Computed properties of Co8Mn3AlGa4 (Pm-3m)

Co8Mn3AlGa4 was built from Co2MnGa (Fm-3m) by replacing 25% of the Mn by Al in an ordered pattern.

Method
r2SCAN: meta-GGA DFT (our DFT code), gave the structure
HSE06: hybrid DFT (our DFT code), at the r2SCAN geometry
PBEsol: plane-wave DFT (our DFT code), relaxed for itself

Computing times, on virtual CPUs of a shared AMD EPYC server
Method | k-points | One run
r2SCAN (our DFT code) | 6×6×6 | 2.8 min on 1 CPU
r2SCAN (GPAW) | 6×6×6 | not given
PBEsol (our DFT code) | 6×6×6 | 76 s on 1 CPU
r2SCAN (our DFT code, second run) | 6×6×6 | 83 s on 1 CPU
HSE06 (our DFT code) | 6×6×6 | 90 s on 16 CPUs
HSEsol (our DFT code) | 6×6×6 | 1.9 min on 16 CPUs
PBEsol+DMFT (w2dynamics) | 8×8×8 | not given
One run is the wall time to compute the 16-atom cell from scratch, at fixed geometry with those k-points, plus any analysis of its bands, orbitals and charges, which differs between methods. DMFT's k-points and times are for primitive cells, which can have fewer atoms, and one run covers its bands and all the iterations of its loop.

r2SCAN tends to overstate a metal's moments. The formation energy's elemental references include antiferromagnetic fcc Mn. HSE06 tends to make a metal's bands too wide and its moments too large, so a GGA is often nearer to measurement. The density of states is a broadened average over interpolated bands, and can be 20% or more from the value at the Fermi level itself. The spins were started parallel, and another order may lie lower.

Structure
The crystal is cubic (Pm-3m). Its primitive cell in POSCAR format:
Co8Mn3AlGa4
1.0
0 -5.6912 0
-5.6912 0 0
0 0 -5.6912
Al Mn Co Ga
1 3 8 4
Direct
0 0 0
0 0.5 0.5
0.5 0 0.5
0.5 0.5 0
0.751 0.751 0.751
0.751 0.249 0.249
0.249 0.751 0.249
0.249 0.249 0.751
0.249 0.249 0.249
0.249 0.751 0.751
0.751 0.249 0.751
0.751 0.751 0.249
0.5 0.5 0.5
0.5 0 0
0 0.5 0
0 0 0.5

Properties
Property | r2SCAN | HSE06 | PBEsol
Formation energy (eV/atom) | −0.266 | n/a | −0.289
Spin moment per atom (μB) | 0.93 | 1.29 | 0.77
Volume per atom (Å³) | 11.52 | n/a | 11.22
Bulk modulus (GPa) | n/a | n/a | 211
Density of states within 0.4 eV of E_F (states/eV per atom) | 0.75 | 0.51 | 0.70

It has no band gap in r2SCAN, and the states at the Fermi level are mainly Co d. It has none in HSE06 or HSEsol either. Dynamical mean-field theory (PBEsol+DMFT in w2dynamics; U = 7.3 eV and J = 0.88 eV on Co d; U = 6 eV and J = 0.76 eV on Mn d) describes the paramagnet at 600 K. Such results depend on U and J. The paramagnet is a bad metal, in which d electrons of Mn scatter too strongly to form quasiparticles, so it has no mass enhancement. It has unscreened d moments of up to 3.3 μB.

Stability
At 0 K, PBEsol finds no imaginary vibration at the zone centre. Its r2SCAN energy of mixing from Co2MnGa and Co2AlGa in the Fm-3m structure is +8 meV/atom.